Relaxed structures: PbSe

Biaxial strain was applied to PbSe in the (001) plane. Positive strain is tensile. The atoms and the rest of the lattice relaxed, so that the only stress is the imposed one.

PbSe (Fm-3m), -1.6% biaxial strain in the (001) plane, relaxed in PBE (Quantum ESPRESSO):
{"group": "I4/mmm", "cell": {"a": 4.323, "c": 6.234}, "sites": [["Pb", "2a", 0, 0, 0], ["Se", "2b", 0, 0, 0.5]]}

PbSe (Fm-3m), -1.6% biaxial strain in the (001) plane, relaxed in PW91 (VASP):
{"group": "I4/mmm", "cell": {"a": 4.319, "c": 6.229}, "sites": [["Pb", "2a", 0, 0, 0], ["Se", "2b", 0, 0, 0.5]]}

PbSe (Fm-3m), -1.6% biaxial strain in the (001) plane, relaxed in r2SCAN (VASP):
{"group": "I4/mmm", "cell": {"a": 4.299, "c": 6.199}, "sites": [["Pb", "2a", 0, 0, 0], ["Se", "2b", 0, 0, 0.5]]}

PbSe (Fm-3m), -0.8% biaxial strain in the (001) plane, relaxed in PBE (Quantum ESPRESSO):
{"group": "I4/mmm", "cell": {"a": 4.358, "c": 6.223}, "sites": [["Pb", "2a", 0, 0, 0], ["Se", "2b", 0, 0, 0.5]]}

PbSe (Fm-3m), -0.8% biaxial strain in the (001) plane, relaxed in PW91 (VASP):
{"group": "I4/mmm", "cell": {"a": 4.354, "c": 6.218}, "sites": [["Pb", "2a", 0, 0, 0], ["Se", "2b", 0, 0, 0.5]]}

PbSe (Fm-3m), -0.8% biaxial strain in the (001) plane, relaxed in r2SCAN (VASP):
{"group": "I4/mmm", "cell": {"a": 4.334, "c": 6.189}, "sites": [["Pb", "2a", 0, 0, 0], ["Se", "2b", 0, 0, 0.5]]}

PbSe (Fm-3m), +0.8% biaxial strain in the (001) plane, relaxed in PBE (Quantum ESPRESSO):
{"group": "I4/mmm", "cell": {"a": 4.428, "c": 6.202}, "sites": [["Pb", "2a", 0, 0, 0], ["Se", "2b", 0, 0, 0.5]]}

PbSe (Fm-3m), +0.8% biaxial strain in the (001) plane, relaxed in PW91 (VASP):
{"group": "I4/mmm", "cell": {"a": 4.424, "c": 6.196}, "sites": [["Pb", "2a", 0, 0, 0], ["Se", "2b", 0, 0, 0.5]]}

PbSe (Fm-3m), +0.8% biaxial strain in the (001) plane, relaxed in r2SCAN (VASP):
{"group": "I4/mmm", "cell": {"a": 4.404, "c": 6.168}, "sites": [["Pb", "2a", 0, 0, 0], ["Se", "2b", 0, 0, 0.5]]}

PbSe (Fm-3m), +1.6% biaxial strain in the (001) plane, relaxed in PBE (Quantum ESPRESSO):
{"group": "I4/mmm", "cell": {"a": 4.463, "c": 6.191}, "sites": [["Pb", "2a", 0, 0, 0], ["Se", "2b", 0, 0, 0.5]]}

PbSe (Fm-3m), +1.6% biaxial strain in the (001) plane, relaxed in PW91 (VASP):
{"group": "I4/mmm", "cell": {"a": 4.459, "c": 6.186}, "sites": [["Pb", "2a", 0, 0, 0], ["Se", "2b", 0, 0, 0.5]]}

PbSe (Fm-3m), +1.6% biaxial strain in the (001) plane, relaxed in r2SCAN (VASP):
{"group": "I4/mmm", "cell": {"a": 4.439, "c": 6.158}, "sites": [["Pb", "2a", 0, 0, 0], ["Se", "2b", 0, 0, 0.5]]}

PbSe (Fm-3m), +1.6% biaxial strain in the (001) plane, other dimensions held, relaxed in PBE (Quantum ESPRESSO):
{"group": "I4/mmm", "cell": {"a": 4.463, "c": 6.213}, "sites": [["Pb", "2a", 0, 0, 0], ["Se", "2b", 0, 0, 0.5]]}

PbSe (Fm-3m), +1.6% biaxial strain in the (001) plane, other dimensions held, relaxed in PW91 (VASP):
{"group": "I4/mmm", "cell": {"a": 4.459, "c": 6.207}, "sites": [["Pb", "2a", 0, 0, 0], ["Se", "2b", 0, 0, 0.5]]}

PbSe (Fm-3m), +1.6% biaxial strain in the (001) plane, other dimensions held, relaxed in r2SCAN (VASP):
{"group": "I4/mmm", "cell": {"a": 4.439, "c": 6.179}, "sites": [["Pb", "2a", 0, 0, 0], ["Se", "2b", 0, 0, 0.5]]}
